Relaxed structures: GeBi2Se2Te2

Sheets with different numbers of (0001) layers were taken from layered GeBi2Se2Te2, stacked as in the bulk. Indices refer to the conventional cell of the ordered crystal (R3m). Each sheet stands free in vacuum, and its atoms and in-plane lattice relaxed.

GeBi2Se2Te2 (R3m), relaxed in rev-vdW-DF2 (Quantum ESPRESSO):
{"group": "R3m", "cell": {"a": 4.223, "c": 40.42}, "sites": [["Bi", "3a", 0, 0, 0.4354], ["Bi", "3a", 0, 0, 0.9962], ["Ge", "3a", 0, 0, 0.5629], ["Se", "3a", 0, 0, 0.1399], ["Se", "3a", 0, 0, 0.8673], ["Te", "3a", 0, 0, 0.2834], ["Te", "3a", 0, 0, 0.7148]]}

GeBi2Se2Te2 (R3m), relaxed in vdW-DF-C09 (SIESTA):
{"group": "R3m", "cell": {"a": 4.233, "c": 40.298}, "sites": [["Bi", "3a", 0, 0, 0.0036], ["Bi", "3a", 0, 0, 0.5646], ["Ge", "3a", 0, 0, 0.4371], ["Se", "3a", 0, 0, 0.1334], ["Se", "3a", 0, 0, 0.8597], ["Te", "3a", 0, 0, 0.2851], ["Te", "3a", 0, 0, 0.7166]]}

A sheet of GeBi2Se2Te2 (R3m), 1 layer, relaxed in rev-vdW-DF2 (Quantum ESPRESSO):
7
Lattice="4.1847 0 0 -2.0924 3.6241 0 0 0 24.0295" pbc="T T F"
Se 0 0 6.449
Ge 2.092 1.208 7.613
Te 0 2.416 9.844
Bi 0 0 11.707
Te 2.092 1.208 13.868
Bi 0 2.416 16.025
Se 0 0 17.575

A sheet of GeBi2Se2Te2 (R3m), 1 layer, relaxed in vdW-DF-C09 (SIESTA):
7
Lattice="4.1923 0 0 -2.0961 3.6306 0 0 0 24.0295" pbc="T T F"
Se 0 0 6.442
Ge 2.096 1.21 7.634
Te 0 2.42 9.847
Bi 0 0 11.717
Te 2.096 1.21 13.861
Bi 0 2.42 16.006
Se 0 0 17.574
